CoRu2Si6 (P-3m1)

This crystal was modelled from CoNi2Si6 (P-3m1; itself made from NiSi2 by substitution) by replacing Ni by Ru.

PBE: plane-wave DFT (VASP), gave the structure
PET-OMat-S: machine-learned potential, relaxed for itself

Computing times, on virtual CPUs of a shared server
Method | k-points | One run
PBE (VASP) | 9×9×3 | 94 s on 1 CPU
PET-OMat-S | n/a | under 1 s on 1 CPU
One run is the wall time to compute the 9-atom cell from scratch, at fixed geometry with those k-points, plus any analysis of its bands, orbitals and charges, which differs between methods.

A machine-learned potential finds that this structure, once disturbed, distorts and gains at least 51 meV per atom. The density of states is a broadened average over interpolated bands, and can be 20% or more from the value at the Fermi level itself. The properties listed below are for a state with no moment on Co.

The crystal is trigonal (P-3m1). Its primitive cell in extended XYZ format, in Å:
9
Lattice="3.7619 0 0 -1.8809 3.2579 0 0 0 10.5308" pbc="T T T"
Si 0 2.172 9.652
Si 0 2.172 4.585
Si 0 0 2.27
Si 0 0 8.261
Si 1.881 1.086 5.946
Si 1.881 1.086 0.879
Co 0 0 0
Ru 0 2.172 7.075
Ru 1.881 1.086 3.456

At 0 K, PET-OMat-S finds it unstable, with imaginary vibration in a supercell of 36 atoms (down to 137i cm⁻¹).

Formation energy (eV/atom): PBE gives −0.330, PET-OMat-S gives −0.331
Volume per atom (Å³): PBE gives 14.34, PET-OMat-S gives 14.46
Bulk modulus (GPa): PET-OMat-S gives 163
Density of states at E_F (states/eV per atom): PBE gives 0.43

It has no band gap in PBE.